Relaxed structures: GaAl2F9

A uniaxial stress strained GaAl2F9 along [110]. Positive strain is tensile. The atoms and the rest of the lattice relaxed, so that the only stress is the imposed one.

GaAl2F9 (P4/mmm), -0.5% uniaxial strain along [110], relaxed in PBEsol (GPAW):
{"group": "Cmmm", "cell": {"a": 5.219, "b": 5.262, "c": 11.066}, "sites": [["Al", "4k", 0, 0, 0.337], ["F", "2d", 0, 0, 0.5], ["F", "4e", 0.25, 0.25, 0], ["F", "4k", 0, 0, 0.174], ["F", "8m", 0.25, 0.25, 0.3372], ["Ga", "2a", 0, 0, 0]]}

GaAl2F9 (P4/mmm), -1% uniaxial strain along [110], relaxed in PBEsol (GPAW):
{"group": "Cmmm", "cell": {"a": 5.193, "b": 5.278, "c": 11.068}, "sites": [["Al", "4k", 0, 0, 0.337], ["F", "2d", 0, 0, 0.5], ["F", "4e", 0.25, 0.25, 0], ["F", "4k", 0, 0, 0.1739], ["F", "8m", 0.25, 0.25, 0.3372], ["Ga", "2a", 0, 0, 0]]}

GaAl2F9 (P4/mmm), -1.5% uniaxial strain along [110], relaxed in PBEsol (GPAW):
{"group": "Cmmm", "cell": {"a": 5.167, "b": 5.294, "c": 11.071}, "sites": [["Al", "4k", 0, 0, 0.337], ["F", "2d", 0, 0, 0.5], ["F", "4e", 0.25, 0.25, 0], ["F", "4k", 0, 0, 0.1739], ["F", "8m", 0.25, 0.25, 0.3372], ["Ga", "2a", 0, 0, 0]]}

GaAl2F9 (P4/mmm), -1.5% uniaxial strain along [110], other dimensions held, relaxed in PBEsol (GPAW):
{"group": "Cmmm", "cell": {"a": 5.167, "b": 5.245, "c": 11.064}, "sites": [["Al", "4k", 0, 0, 0.337], ["F", "2d", 0, 0, 0.5], ["F", "4e", 0.25, 0.25, 0], ["F", "4k", 0, 0, 0.174], ["F", "8m", 0.25, 0.25, 0.3372], ["Ga", "2a", 0, 0, 0]]}
